Relaxed structures: In3AlP2As2

A uniaxial stress strained In3AlP2As2 along [1-100]. Positive strain is tensile. Indices refer to the conventional cell of the ordered crystal (P3m1). The atoms and the rest of the lattice relaxed, so that the only stress is the imposed one.

In3AlP2As2 (P3m1), relaxed in HSE06 (our DFT code):
{"group": "P3m1", "cell": {"a": 4.157, "c": 13.705}, "sites": [["Al", "1a", 0, 0, 0.2435], ["As", "1a", 0, 0, 0.4231], ["As", "1c", "2/3", "1/3", 0.6864], ["In", "1a", 0, 0, 0.7576], ["In", "1c", "2/3", "1/3", 0.0072], ["In", "1c", "2/3", "1/3", 0.4944], ["P", "1a", 0, 0, 0.9439], ["P", "1c", "2/3", "1/3", 0.1949]]}

In3AlP2As2 (P3m1), relaxed in LDA (CP2K):
{"group": "P3m1", "cell": {"a": 4.114, "c": 13.585}, "sites": [["Al", "1a", 0, 0, 0.2431], ["As", "1a", 0, 0, 0.4227], ["As", "1c", "2/3", "1/3", 0.6863], ["In", "1a", 0, 0, 0.7578], ["In", "1c", "2/3", "1/3", 0.0074], ["In", "1c", "2/3", "1/3", 0.4947], ["P", "1a", 0, 0, 0.9439], ["P", "1c", "2/3", "1/3", 0.195]]}

In3AlP2As2 (P3m1), -1.5% uniaxial strain along [1-100], relaxed in HSE06 (our DFT code):
{"group": "Cm", "cell": {"a": 7.092, "b": 4.18, "c": 13.738, "beta": 90.02}, "sites": [["Al", "2a", 0.4988, 0.5, 0.2436], ["As", "2a", 0.0033, 0, 0.4227], ["As", "2a", 0.1635, 0.5, 0.686], ["In", "2a", 0.1671, 0.5, 0.4947], ["In", "2a", 0.1671, 0.5, 0.0076], ["In", "2a", 0.4997, 0.5, 0.7579], ["P", "2a", 0.003, 0, 0.9437], ["P", "2a", 0.164, 0.5, 0.1948]]}

In3AlP2As2 (P3m1), -1.5% uniaxial strain along [1-100], relaxed in PBEsol (our DFT code):
{"group": "Cm", "cell": {"a": 7.067, "b": 4.167, "c": 13.694, "beta": 90.01}, "sites": [["Al", "2a", 0.4986, 0.5, 0.2431], ["As", "2a", 0.0038, 0, 0.4224], ["As", "2a", 0.163, 0.5, 0.686], ["In", "2a", 0.1673, 0.5, 0.0077], ["In", "2a", 0.1675, 0.5, 0.4949], ["In", "2a", 0.4994, 0.5, 0.7582], ["P", "2a", 0.0033, 0, 0.9438], ["P", "2a", 0.1636, 0.5, 0.1948]]}

In3AlP2As2 (P3m1), -1.5% uniaxial strain along [1-100], relaxed in r2SCAN (our DFT code):
{"group": "Cm", "cell": {"a": 7.091, "b": 4.18, "c": 13.756, "beta": 90.02}, "sites": [["Al", "2a", 0.4988, 0.5, 0.2439], ["As", "2a", 0.0034, 0, 0.4225], ["As", "2a", 0.1633, 0.5, 0.6858], ["In", "2a", 0.1672, 0.5, 0.0077], ["In", "2a", 0.1672, 0.5, 0.4948], ["In", "2a", 0.4996, 0.5, 0.7578], ["P", "2a", 0.0031, 0, 0.9435], ["P", "2a", 0.164, 0.5, 0.1949]]}

In3AlP2As2 (P3m1), -1.5% uniaxial strain along [1-100], relaxed in LDA (CP2K):
{"group": "Cm", "cell": {"a": 7.02, "b": 4.138, "c": 13.617, "beta": 90.01}, "sites": [["Al", "2a", 0.4987, 0.5, 0.2432], ["As", "2a", 0.0038, 0, 0.4223], ["As", "2a", 0.1631, 0.5, 0.686], ["In", "2a", 0.1672, 0.5, 0.0078], ["In", "2a", 0.1675, 0.5, 0.495], ["In", "2a", 0.4994, 0.5, 0.7582], ["P", "2a", 0.0033, 0, 0.9437], ["P", "2a", 0.1637, 0.5, 0.1948]]}

In3AlP2As2 (P3m1), -3% uniaxial strain along [1-100], relaxed in HSE06 (our DFT code):
{"group": "Cm", "cell": {"a": 6.984, "b": 4.205, "c": 13.767, "beta": 90.03}, "sites": [["Al", "2a", 0.4976, 0.5, 0.2438], ["As", "2a", 0.0072, 0, 0.4223], ["As", "2a", 0.1599, 0.5, 0.6857], ["In", "2a", 0.1675, 0.5, 0.0079], ["In", "2a", 0.1678, 0.5, 0.495], ["In", "2a", 0.4994, 0.5, 0.7583], ["P", "2a", 0.0063, 0, 0.9434], ["P", "2a", 0.161, 0.5, 0.1946]]}

In3AlP2As2 (P3m1), -3% uniaxial strain along [1-100], relaxed in PBEsol (our DFT code):
{"group": "Cm", "cell": {"a": 6.96, "b": 4.193, "c": 13.722, "beta": 90.02}, "sites": [["Al", "2a", 0.4971, 0.5, 0.2433], ["As", "2a", 0.0084, 0, 0.422], ["As", "2a", 0.1589, 0.5, 0.6857], ["In", "2a", 0.1679, 0.5, 0.0081], ["In", "2a", 0.1688, 0.5, 0.4952], ["In", "2a", 0.4985, 0.5, 0.7586], ["P", "2a", 0.0069, 0, 0.9436], ["P", "2a", 0.1601, 0.5, 0.1946]]}

In3AlP2As2 (P3m1), -3% uniaxial strain along [1-100], relaxed in r2SCAN (our DFT code):
{"group": "Cm", "cell": {"a": 6.983, "b": 4.206, "c": 13.784, "beta": 90.03}, "sites": [["Al", "2a", 0.4977, 0.5, 0.2441], ["As", "2a", 0.0074, 0, 0.4221], ["As", "2a", 0.1595, 0.5, 0.6855], ["In", "2a", 0.1676, 0.5, 0.0081], ["In", "2a", 0.1679, 0.5, 0.4951], ["In", "2a", 0.4991, 0.5, 0.7582], ["P", "2a", 0.0066, 0, 0.9432], ["P", "2a", 0.161, 0.5, 0.1948]]}

In3AlP2As2 (P3m1), -3% uniaxial strain along [1-100], relaxed in LDA (CP2K):
{"group": "Cm", "cell": {"a": 6.913, "b": 4.164, "c": 13.646, "beta": 90.02}, "sites": [["Al", "2a", 0.4973, 0.5, 0.2434], ["As", "2a", 0.0082, 0, 0.4219], ["As", "2a", 0.159, 0.5, 0.6857], ["In", "2a", 0.1678, 0.5, 0.0081], ["In", "2a", 0.1686, 0.5, 0.4953], ["In", "2a", 0.4986, 0.5, 0.7585], ["P", "2a", 0.0068, 0, 0.9434], ["P", "2a", 0.1604, 0.5, 0.1946]]}

In3AlP2As2 (P3m1), -4.5% uniaxial strain along [1-100], relaxed in HSE06 (our DFT code):
{"group": "Cm", "cell": {"a": 6.876, "b": 4.232, "c": 13.791, "beta": 90.04}, "sites": [["Al", "2a", 0.4963, 0.5, 0.244], ["As", "2a", 0.0116, 0, 0.4219], ["As", "2a", 0.1558, 0.5, 0.6854], ["In", "2a", 0.1679, 0.5, 0.0083], ["In", "2a", 0.1687, 0.5, 0.4953], ["In", "2a", 0.4988, 0.5, 0.7586], ["P", "2a", 0.0099, 0, 0.9432], ["P", "2a", 0.1576, 0.5, 0.1944]]}

In3AlP2As2 (P3m1), -4.5% uniaxial strain along [1-100], relaxed in PBEsol (our DFT code):
{"group": "Cm", "cell": {"a": 6.852, "b": 4.222, "c": 13.745, "beta": 90.02}, "sites": [["Al", "2a", 0.4955, 0.5, 0.2434], ["As", "2a", 0.0138, 0, 0.4216], ["As", "2a", 0.154, 0.5, 0.6853], ["In", "2a", 0.1685, 0.5, 0.0084], ["In", "2a", 0.1705, 0.5, 0.4955], ["In", "2a", 0.4973, 0.5, 0.7589], ["P", "2a", 0.011, 0, 0.9433], ["P", "2a", 0.156, 0.5, 0.1945]]}

In3AlP2As2 (P3m1), -4.5% uniaxial strain along [1-100], relaxed in r2SCAN (our DFT code):
{"group": "Cm", "cell": {"a": 6.875, "b": 4.234, "c": 13.807, "beta": 90.04}, "sites": [["Al", "2a", 0.4964, 0.5, 0.2442], ["As", "2a", 0.012, 0, 0.4217], ["As", "2a", 0.1551, 0.5, 0.6852], ["In", "2a", 0.1681, 0.5, 0.0084], ["In", "2a", 0.1689, 0.5, 0.4954], ["In", "2a", 0.4983, 0.5, 0.7585], ["P", "2a", 0.0103, 0, 0.943], ["P", "2a", 0.1575, 0.5, 0.1946]]}

In3AlP2As2 (P3m1), -4.5% uniaxial strain along [1-100], relaxed in LDA (CP2K):
{"group": "Cm", "cell": {"a": 6.806, "b": 4.193, "c": 13.668, "beta": 90.02}, "sites": [["Al", "2a", 0.4957, 0.5, 0.2436], ["As", "2a", 0.0135, 0, 0.4215], ["As", "2a", 0.1541, 0.5, 0.6853], ["In", "2a", 0.1684, 0.5, 0.0085], ["In", "2a", 0.1703, 0.5, 0.4955], ["In", "2a", 0.4974, 0.5, 0.7589], ["P", "2a", 0.0108, 0, 0.9432], ["P", "2a", 0.1565, 0.5, 0.1945]]}

In3AlP2As2 (P3m1), -4.5% uniaxial strain along [1-100], other dimensions held, relaxed in HSE06 (our DFT code):
{"group": "Cm", "cell": {"a": 6.876, "b": 4.157, "c": 13.705, "beta": 90.0}, "sites": [["Al", "2a", 0.4972, 0.5, 0.2437], ["As", "2a", 0.009, 0, 0.4214], ["As", "2a", 0.1584, 0.5, 0.6851], ["In", "2a", 0.1677, 0.5, 0.0087], ["In", "2a", 0.1686, 0.5, 0.4955], ["In", "2a", 0.4987, 0.5, 0.7589], ["P", "2a", 0.0075, 0, 0.9432], ["P", "2a", 0.1596, 0.5, 0.1945]]}

In3AlP2As2 (P3m1), -4.5% uniaxial strain along [1-100], other dimensions held, relaxed in PBEsol (our DFT code):
{"group": "Cm", "cell": {"a": 6.852, "b": 4.142, "c": 13.661, "beta": 90.0}, "sites": [["Al", "2a", 0.4964, 0.5, 0.2432], ["As", "2a", 0.0109, 0, 0.4211], ["As", "2a", 0.1567, 0.5, 0.685], ["In", "2a", 0.1683, 0.5, 0.0089], ["In", "2a", 0.1704, 0.5, 0.4957], ["In", "2a", 0.4971, 0.5, 0.7593], ["P", "2a", 0.0083, 0, 0.9433], ["P", "2a", 0.1584, 0.5, 0.1946]]}

In3AlP2As2 (P3m1), -4.5% uniaxial strain along [1-100], other dimensions held, relaxed in r2SCAN (our DFT code):
{"group": "Cm", "cell": {"a": 6.875, "b": 4.156, "c": 13.725, "beta": 90.0}, "sites": [["Al", "2a", 0.4972, 0.5, 0.244], ["As", "2a", 0.0093, 0, 0.4212], ["As", "2a", 0.1578, 0.5, 0.6848], ["In", "2a", 0.1678, 0.5, 0.0089], ["In", "2a", 0.1689, 0.5, 0.4956], ["In", "2a", 0.4982, 0.5, 0.7589], ["P", "2a", 0.0077, 0, 0.9429], ["P", "2a", 0.1596, 0.5, 0.1947]]}

In3AlP2As2 (P3m1), -4.5% uniaxial strain along [1-100], other dimensions held, relaxed in LDA (CP2K):
{"group": "Cm", "cell": {"a": 6.806, "b": 4.114, "c": 13.585, "beta": 90.0}, "sites": [["Al", "2a", 0.4966, 0.5, 0.2433], ["As", "2a", 0.0107, 0, 0.4209], ["As", "2a", 0.1569, 0.5, 0.685], ["In", "2a", 0.1682, 0.5, 0.009], ["In", "2a", 0.1702, 0.5, 0.4958], ["In", "2a", 0.4973, 0.5, 0.7593], ["P", "2a", 0.0081, 0, 0.9432], ["P", "2a", 0.1588, 0.5, 0.1946]]}
